Ta2NbN3 (Pmc21)

The starting structure is that of TaN (P-62m), with 1/3 of the Ta replaced by Nb in one ordered arrangement.

How was it computed?
We optimised the atoms and lattice with plane-wave PBE in VASP, keeping the symmetry. For comparison we relaxed it with the machine-learned potential PET-OMat-S.

Computing times, on virtual CPUs of a shared server
Method | k-points | One run
PBE (VASP) | 10×3×6 | 3.8 min on 1 CPU
PET-OMat-S | n/a | under 1 s on 1 CPU
One run is the wall time to compute the 12-atom cell from scratch, at fixed geometry with those k-points, plus any analysis of its bands, orbitals and charges, which differs between methods.

The density of states is a broadened average over interpolated bands, and can be 20% or more from the value at the Fermi level itself. The k-mesh alone can make changes of about 3% in the density of states, so its trend here is hardly resolved.

Where are the atoms?
The crystal is orthorhombic (Pmc21). Its primitive cell in fractional coordinates:
a, b, c = 2.922, 9.063, 5.235 Å; α, β, γ = 90°, 90°, 90°
N 0 0.9458 0.1981
N 0 0.0542 0.6981
N 0 0.7513 0.6092
N 0 0.4454 0.6928
N 0 0.5546 0.1928
N 0 0.2487 0.1092
Nb 0.5 0.4163 0.9976
Nb 0.5 0.5837 0.4976
Ta 0 0.7498 0.0002
Ta 0.5 0.9168 0.5022
Ta 0.5 0.0832 0.0022
Ta 0 0.2502 0.5002

What does the calculation predict?
Property | Method and value
Formation energy (eV/atom) | PBE gives −1.182, PET-OMat-S gives −1.142
Volume per atom (Å³) | PBE gives 11.55, PET-OMat-S gives 11.65
Bulk modulus (GPa) | PET-OMat-S gives 300
Density of states within 0.4 eV of E_F (states/eV per atom) | PBE gives 0.12

It has no band gap in PBE, and the states at the Fermi level are mainly Ta d and Nb d.

What is known of its stability?
At 0 K, PET-OMat-S finds no imaginary vibration in a supercell of 48 atoms.